Relaxed structures: Te5Se7

One point defect at a time was put into Te5Se7: Se vacancy (site 5 of 7); Te vacancy (site 2 of 5). The perfect cell has 36 atoms. Its lattice was held, and the atoms relaxed.

Te5Se7 (P1), relaxed in PBEsol (VASP):
36
Lattice="4.0913 -7.1503 5.5227 -4.1893 -7.1681 -5.4685 8.3391 0.0749 -5.546" pbc="T T T"
Se 3.582 -6.187 -9.226
Te 5.211 -7.118 -7.322
Se 0.95 -7.194 -7.236
Se 5.793 -4.405 -5.586
Te 5.594 -11.692 -5.475
Se -0.557 -8.101 -5.511
Se 7.763 -8.045 -5.545
Te 1.484 -4.56 -5.485
Se 7.778 -0.792 -5.48
Se 3.569 -7.979 -5.436
Se 5.653 -9.751 -3.689
Te 1.537 -9.688 -3.662
Se 3.562 -6.206 -3.714
Se 1.542 -2.62 -3.699
Te 5.746 -2.501 -3.706
Te -0.659 -6.199 -3.602
Te 7.661 -6.143 -3.635
Te -0.955 -10.775 -1.896
Te 7.365 -10.719 -1.93
Te 3.254 -3.588 -1.94
Se 3.09 -10.708 -1.751
Se 9.25 -7.157 -1.757
Te 5.191 -7.137 -1.809
Se -1.021 -3.576 -1.761
Se 7.299 -3.52 -1.795
Se 0.93 -7.213 -1.723
Se 5.773 -4.424 -0.074
Se 1.564 -11.611 -0.03
Se 7.743 -8.064 -0.032
Te 1.464 -4.579 0.027
Se 3.549 -7.998 0.076
Se 3.543 -6.225 1.799
Se 1.523 -2.639 1.813
Te 1.517 -9.707 1.851
Te 7.641 -6.162 1.877
Te 5.172 -7.156 3.703

A neutral Se vacancy (site 5 of 7) in Te5Se7 (P1), 36-atom cell, relaxed in PBEsol (VASP):
35
Lattice="4.0913 -7.1503 5.5227 -4.1893 -7.1681 -5.4685 8.3391 0.0749 -5.546" pbc="T T T"
Se 3.568 -6.195 -9.222
Te 5.206 -7.124 -7.337
Se 0.924 -7.108 -7.202
Se 5.779 -4.364 -5.575
Te 5.642 -11.69 -5.509
Se 7.752 -8.09 -5.542
Se -0.587 -8.006 -5.464
Te 1.466 -4.489 -5.515
Se 7.766 -0.833 -5.468
Se 3.544 -8.014 -5.379
Se 5.864 -9.705 -3.789
Te 1.641 -9.68 -3.66
Se 3.545 -6.237 -3.675
Se 1.504 -2.594 -3.681
Te 5.69 -2.459 -3.71
Te 7.64 -6.188 -3.602
Te -0.675 -6.096 -3.573
Te 3.441 -13.132 -3.495
Te -0.913 -10.792 -1.99
Te 7.528 -10.721 -2.037
Te 3.218 -3.577 -1.943
Se 3.099 -10.748 -1.813
Te 5.151 -7.184 -1.767
Se -1.016 -3.558 -1.776
Se 7.271 -3.497 -1.809
Se 0.916 -7.187 -1.711
Se 9.252 -7.134 -1.715
Se 5.773 -4.435 -0.095
Se 7.751 -7.967 -0.007
Te 1.407 -4.606 0.039
Se 3.464 -8.135 0.158
Te 1.577 -10.112 1.666
Se 3.487 -6.31 1.833
Se 1.517 -2.638 1.814
Te 5.152 -7.099 3.751

A neutral Te vacancy (site 2 of 5) in Te5Se7 (P1), 36-atom cell, relaxed in PBEsol (VASP):
35
Lattice="4.0913 -7.1503 5.5227 -4.1893 -7.1681 -5.4685 8.3391 0.0749 -5.546" pbc="T T T"
Se 3.595 -6.264 -9.22
Te 5.232 -7.121 -7.274
Se 0.996 -7.143 -7.202
Se 5.781 -4.458 -5.6
Te 5.606 -11.749 -5.468
Se 7.811 -8.02 -5.5
Te 1.521 -4.535 -5.504
Se -0.453 -7.983 -5.442
Se 3.579 -7.967 -5.399
Se 7.739 -0.899 -5.449
Se 5.68 -9.813 -3.669
Te 1.466 -9.619 -3.698
Se 3.57 -6.183 -3.665
Se 1.63 -2.59 -3.675
Te 5.78 -2.5 -3.705
Te 7.663 -6.143 -3.624
Te -0.665 -5.946 -3.462
Te 7.428 -10.784 -1.931
Te -0.985 -10.745 -1.896
Te 3.305 -3.586 -1.907
Se 2.954 -10.872 -1.829
Te 5.184 -7.156 -1.759
Se 9.289 -7.16 -1.781
Se -1.24 -3.637 -1.836
Se 7.348 -3.491 -1.777
Se 0.94 -7.136 -1.657
Se 1.449 -12.073 -0.399
Se 7.816 -8.103 -0.096
Se 5.788 -4.371 -0.096
Se 3.559 -7.901 0.134
Te 1.483 -4.552 0.064
Se 3.421 -5.999 1.714
Te 7.661 -6.184 1.85
Se 1.49 -2.555 1.869
Te 5.169 -7.203 3.676
